Computed properties of V3B3C (Imm2)

This crystal was derived from V3B4 (Immm) by replacing 25% of the B by C in an ordered pattern.

VASP relaxed the cell in r2SCAN, with PBE PAW potentials (B, C, V_sv), a 520 eV cutoff, Gaussian smearing of 0.1 eV. That geometry also served for RPA@r2SCAN (VASP). A copy was also relaxed with the machine-learned potential PET-OMat-S.

Computing times, on virtual CPUs of a shared AMD EPYC server
Method | k-points | One run
r2SCAN (VASP) | 12×12×12 | not given
r2SCAN+rVV10 (our DFT code) | 12×12×12 | 63 s on 1 CPU
HISS (our DFT code) | 10×10×10 | 1.7 min on 6 CPUs
RPA@r2SCAN (VASP) | n/a | not given
PET-OMat-S | n/a | under 1 s on 1 CPU
One run is the wall time to compute the 7-atom cell from scratch, at fixed geometry with those k-points, plus any analysis of its bands, orbitals and charges, which differs between methods. The RPA's time for a cell covers about twenty starts of its program, on the primitive cell and several k-meshes, which count as one run.

The formation energy's elemental references include diamond-cubic C. The RPA's numerical error is about 5 meV per atom in a crystal with a clear gap and 15 in one without, or at times three times that, so it doesn't resolve smaller differences. Optical values are for the mean permittivity over polarisations, from direct transitions, broadened by 0.1 eV or more, and lack excitons, local fields and phonons. They have a k-mesh of their own (18×18×18), which can leave them a few per cent off. Free electrons have Gaussian fillings of 0.2 eV here, and an assumed damping of 0.1 eV. In tests on known metals, the reflectance of orange or red light was typically 5 points off, but up to 30 in coloured ones such as copper and gold. In tests on known crystals, the index and extinction at 193 nm were typically 0.1 off, and at times 0.6.

Formation energy (eV/atom): r2SCAN gives −0.623, RPA@r2SCAN gives −0.556, PET-OMat-S gives −0.575
Volume per atom (Å³): r2SCAN gives 8.28, PET-OMat-S gives 8.37
Reflectance at 589 nm (%): r2SCAN gives 58.9
Refractive index at 589 nm: r2SCAN gives 2.81
Extinction coefficient at 193 nm: r2SCAN gives 2.13
Bulk modulus (GPa): PET-OMat-S gives 286

It has no band gap in r2SCAN, and the states at the Fermi level are mainly V d. It has none in HISS either.

At 0 K, PET-OMat-S finds no imaginary vibration in a supercell of 28 atoms.

The crystal is orthorhombic, Imm2 (No. 44), with a = 2.935 Å, b = 3.074 Å, c = 12.844 Å. Its sites are C 2a (0, 0, 0.5650); B 2a (0, 0, 0.4373), 2b (0, 1/2, 0.1355), 2b (1/2, 0, 0.3632); V 2a (0, 0, 0.0006), 2b (0, 1/2, 0.3132), 2b (1/2, 0, 0.1852).